Tetragonal TaIr2In from first principles

This crystal was built from TaCo2In (P4/mmm) by replacing Co by Ir.

How was it computed?
Quantum ESPRESSO relaxed the cell in PBEsol, with GBRV 1.5 ultrasoft PBEsol pseudopotentials, cutoffs of 50 Ry for the orbitals and 400 Ry for the density, and Gaussian smearing of 0.1 eV. That geometry also served for the hybrid HSE06 (VASP). A copy was also relaxed with the machine-learned potential PET-OMat-S and r2SCAN (VASP).

Computing times, on virtual CPUs of a shared Intel Xeon server
Method | k-points | One run
PBEsol (Quantum ESPRESSO) | 12×12×6 | 86 s on 4 CPUs
v2-sregTM (VASP) | 12×12×6 | not given
r2SCAN (VASP) | 12×12×6 | not given
HSE06 (VASP) | 10×10×6 | not given
RPA@PBEsol (VASP) | n/a | not given
PET-OMat-S | n/a | under 1 s on 1 CPU
One run is the wall time to compute the 4-atom cell from scratch, at fixed geometry with those k-points, plus any analysis of its bands, orbitals and charges, which differs between methods. HSE06 (VASP) takes its exact exchange from every second k-point along each axis. The RPA's time for a cell covers about twenty starts of its program, on the primitive cell and several k-meshes, which count as one run.

A machine-learned potential finds that this structure, once disturbed, distorts and gains at least 9 meV per atom. The Fermi velocity is from interpolated bands, which at times puts it 10 to 20% too low. HSE06 tends to make a metal's bands too wide and its moments too large, so a GGA is often nearer to measurement. The density of states is a broadened average over interpolated bands, and can be 20% or more from the value at the Fermi level itself.

Where are the atoms?
The crystal is tetragonal (P4/mmm). Its primitive cell in extended XYZ format, in Å:
4
Lattice="3.333 0 0 0 3.333 0 0 0 5.8921" pbc="T T T"
Ir 0 0 1.404
Ir 0 0 4.488
In 1.666 1.666 2.946
Ta 1.666 1.666 0

What does the calculation predict?
Property | PBEsol | HSE06 | PET-OMat-S | r2SCAN
Formation energy (eV/atom) | −0.279 | n/a | −0.322 | −0.370
Volume per atom (Å³) | 16.36 | n/a | 17.05 | 16.71
Bulk modulus (GPa) | n/a | n/a | 196 | n/a
Density of states at E_F (states/eV per atom) | 0.77 | 0.46 | n/a | 0.71
Mean Fermi velocity (10⁵ m/s) | 3.9 | 6.3 | n/a | 4.2

It has no band gap in PBEsol, and the states at the Fermi level are mainly Ir d and Ta d. It has none in HSE06 either.

What is known of its stability?
At 0 K, PET-OMat-S finds it unstable, with imaginary vibration in a supercell of 16 atoms (down to 47i cm⁻¹). The RPA's numerical error is about 5 meV per atom in a crystal with a clear gap and 15 in one without (40 in a magnetic metal), or at times three times that, so it doesn't resolve smaller differences. In RPA@PBEsol (VASP), at the PBEsol geometry and so with some strain energy, this crystal's formation energy from the elements is −0.338 eV/atom.